Relaxed structures: AgCu2

One point defect at a time was put into AgCu2: Ag-on-Cu antisite; Cu-on-Ag antisite. The perfect cell has 48 atoms. Its lattice was held, and the atoms relaxed.

A neutral Ag-on-Cu antisite in AgCu2 (Fd-3m), 48-atom cell, relaxed in r2SCAN:
{"group": "R-3m", "cell": {"a": 9.724, "c": 23.818}, "sites": [["Ag", "3b", 0, 0, 0.5], ["Ag", "6c", 0, 0, 0.1876], ["Ag", "6c", 0, 0, 0.311], ["Ag", "18h", 0.0011, 0.5005, 0.6871], ["Ag", "18h", 0.005, 0.5025, 0.8121], ["Cu", "3a", 0, 0, 0], ["Cu", "9d", 0, 0.5, 0.5], ["Cu", "9e", 0, 0.5, 0], ["Cu", "18h", 0.0834, 0.1667, 0.9168], ["Cu", "18h", 0.0839, 0.1678, 0.413], ["Cu", "36i", 0, 0.2501, 0.2498]]}

A neutral Ag-on-Cu antisite in AgCu2 (Fd-3m), 48-atom cell, relaxed in PBEsol:
{"group": "R-3m", "cell": {"a": 9.655, "c": 23.649}, "sites": [["Ag", "3b", 0, 0, 0.5], ["Ag", "6c", 0, 0, 0.1875], ["Ag", "6c", 0, 0, 0.3111], ["Ag", "18h", 0.001, 0.5005, 0.6871], ["Ag", "18h", 0.0046, 0.5023, 0.8121], ["Cu", "3a", 0, 0, 0], ["Cu", "9d", 0, 0.5, 0.5], ["Cu", "9e", 0, 0.5, 0], ["Cu", "18h", 0.0834, 0.1667, 0.9168], ["Cu", "18h", 0.0838, 0.1677, 0.4132], ["Cu", "36i", 0, 0.2501, 0.2498]]}

A neutral Ag-on-Cu antisite in AgCu2 (Fd-3m), 48-atom cell, relaxed in r2SCAN+SOC:
{"group": "R-3m", "cell": {"a": 9.723, "c": 23.815}, "sites": [["Ag", "3b", 0, 0, 0.5], ["Ag", "6c", 0, 0, 0.1876], ["Ag", "6c", 0, 0, 0.3111], ["Ag", "18h", 0.0011, 0.5005, 0.6871], ["Ag", "18h", 0.005, 0.5025, 0.8121], ["Cu", "3a", 0, 0, 0], ["Cu", "9d", 0, 0.5, 0.5], ["Cu", "9e", 0, 0.5, 0], ["Cu", "18h", 0.0834, 0.1667, 0.9168], ["Cu", "18h", 0.0839, 0.1677, 0.413], ["Cu", "36i", 0, 0.2501, 0.2498]]}

A neutral Cu-on-Ag antisite in AgCu2 (Fd-3m), 48-atom cell, relaxed in r2SCAN:
{"group": "F-43m", "cell": {"a": 13.752}, "sites": [["Ag", "4b", 0, 0, 0.5], ["Ag", "16e", 0.1233, 0.1233, 0.8767], ["Ag", "16e", 0.1251, 0.1251, 0.3749], ["Ag", "24g", 0.0001, 0.25, 0.75], ["Cu", "4a", 0, 0, 0], ["Cu", "16e", 0.1873, 0.1873, 0.1873], ["Cu", "16e", 0.1876, 0.1876, 0.6876], ["Cu", "48h", 0.0618, 0.0618, 0.1859], ["Cu", "48h", 0.0625, 0.0625, 0.6877]]}

A neutral Cu-on-Ag antisite in AgCu2 (Fd-3m), 48-atom cell, relaxed in PBEsol:
{"group": "F-43m", "cell": {"a": 13.654}, "sites": [["Ag", "4b", 0, 0, 0.5], ["Ag", "16e", 0.1233, 0.1233, 0.8767], ["Ag", "16e", 0.1251, 0.1251, 0.3749], ["Ag", "24g", 0.0001, 0.25, 0.75], ["Cu", "4a", 0, 0, 0], ["Cu", "16e", 0.1873, 0.1873, 0.1873], ["Cu", "16e", 0.1875, 0.1875, 0.6875], ["Cu", "48h", 0.0619, 0.0619, 0.186], ["Cu", "48h", 0.0625, 0.0625, 0.6877]]}

A neutral Cu-on-Ag antisite in AgCu2 (Fd-3m), 48-atom cell, relaxed in r2SCAN+SOC:
{"group": "F-43m", "cell": {"a": 13.75}, "sites": [["Ag", "4b", 0, 0, 0.5], ["Ag", "16e", 0.1232, 0.1232, 0.8768], ["Ag", "16e", 0.1251, 0.1251, 0.3749], ["Ag", "24g", 0.0001, 0.25, 0.75], ["Cu", "4a", 0, 0, 0], ["Cu", "16e", 0.1873, 0.1873, 0.1873], ["Cu", "16e", 0.1876, 0.1876, 0.6876], ["Cu", "48h", 0.0618, 0.0618, 0.1858], ["Cu", "48h", 0.0625, 0.0625, 0.6877]]}
